Computed properties of Mg3Au2Zn (Cmmm)

The starting structure is a calculated one from the Alexandria database (agm005749249).

How was it computed?
Structure relaxed by r2SCAN in the program VASP. Relaxed separately: the machine-learned potential SevenNet-l3i5.

Computing times, on virtual CPUs of a shared Intel Xeon server
Method | k-points | One run
r2SCAN (VASP) | 9×9×11 | not given
r2SCAN (GPAW) | 9×9×11 | 8.1 min on 8 CPUs
TM (VASP) | 9×9×11 | not given
TPSS (VASP) | 9×9×11 | not given
SevenNet-l3i5 | n/a | under 1 s on 1 CPU
One run is the wall time to compute the 6-atom cell from scratch, at fixed geometry with those k-points, plus any analysis of its bands, orbitals and charges, which differs between methods.

The density of states is a broadened average over interpolated bands, and can be 20% or more from the value at the Fermi level itself. The k-mesh alone can make changes of about 3% in the density of states, so its trend here is hardly resolved. A review of the runs doubts the density of states, as the k-mesh, or the interpolation on it, may be too coarse.

Where are the atoms?
The crystal is orthorhombic (Cmmm). Its primitive cell in extended XYZ format, in Å:
6
Lattice="-6.7564 2.2399 0 6.7564 2.2399 0 0 0 -3.4322" pbc="T T T"
Mg 0 0 0
Mg -2.299 2.24 0
Mg 2.299 2.24 0
Zn 0 2.24 -1.716
Au -4.578 2.24 -1.716
Au 4.578 2.24 -1.716

What is known of its stability?
At 0 K, SevenNet-l3i5 finds it unstable, with imaginary vibration at the zone centre (down to 28i cm⁻¹).

What does the calculation predict?
Formation energy (eV/atom): r2SCAN gives −0.460, SevenNet-l3i5 gives −0.456
Volume per atom (Å³): r2SCAN gives 17.31, SevenNet-l3i5 gives 18.07
Density of states at E_F (states/eV per atom): r2SCAN gives 0.25

It has no band gap in r2SCAN.